Computed properties of Ge4C (R-3m)

The starting structure is that of Ge (Fd-3m), with 1/5 of the Ge replaced by C in one ordered arrangement.

Method
The DFT code relaxed the cell in r2SCAN, with the DFT code's soft PAW datasets, plane waves to 500 eV, Gaussian smearing of 0.1 eV. A copy was also relaxed with PBEsol.

Computing times, on virtual CPUs of a shared Intel Xeon server
Method | k-points | One run
r2SCAN | 10×10×10 | 2 min on 2 CPUs
PBEsol | 10×10×10 | 2.4 min on 1 CPU
r2SCAN (second run) | 10×10×10 | 1.9 min on 1 CPU
HSE06 | 10×10×10 | 2.4 min on 16 CPUs
One run is the wall time to compute the 10-atom cell from scratch, at fixed geometry with those k-points, plus any analysis of its bands, orbitals and charges, which differs between methods.

The formation energy's elemental references include diamond-cubic C. The hardness isn't simulated, but is estimated as 0.151 times the shear modulus, by Teter's empirical rule. In tests on known covalent crystals, that was typically within 20% of the measured hardness, and at times 50% off. It leaves out the hardening of real samples by alloying, dopants and other defects.

Properties
Property | r2SCAN | PBEsol
Formation energy (eV/atom) | 0.485 | 0.486
Volume per atom (Å³) | 18.43 | 18.34
Bulk modulus (GPa) | n/a | 87
Vickers hardness estimate (GPa) | n/a | 7.8

It has no band gap in r2SCAN. It has none in HSE06 either.

Stability
At 0 K, PBEsol finds no imaginary vibration at the zone centre. In r2SCAN it is unstable against its elements.

Structure
The crystal is trigonal (R-3m). Its primitive cell in JSON:
{"lattice_angstrom": [[-1.863, 3.2268, 0.0], [-3.726, 0.0, 0.0], [1.863, 1.0756, 15.3328]], "species": ["C", "C", "Ge", "Ge", "Ge", "Ge", "Ge", "Ge", "Ge", "Ge"], "fractional": [[0.4238, 0.1524, 0.7285], [0.5762, 0.8476, 0.2715], [0.0262, 0.9477, 0.9215], [0.3806, 0.2388, 0.8582], [0.7699, 0.4601, 0.6902], [0.8232, 0.3537, 0.5306], [0.1768, 0.6463, 0.4694], [0.2301, 0.5399, 0.3098], [0.6194, 0.7612, 0.1418], [0.9738, 0.0523, 0.0785]]}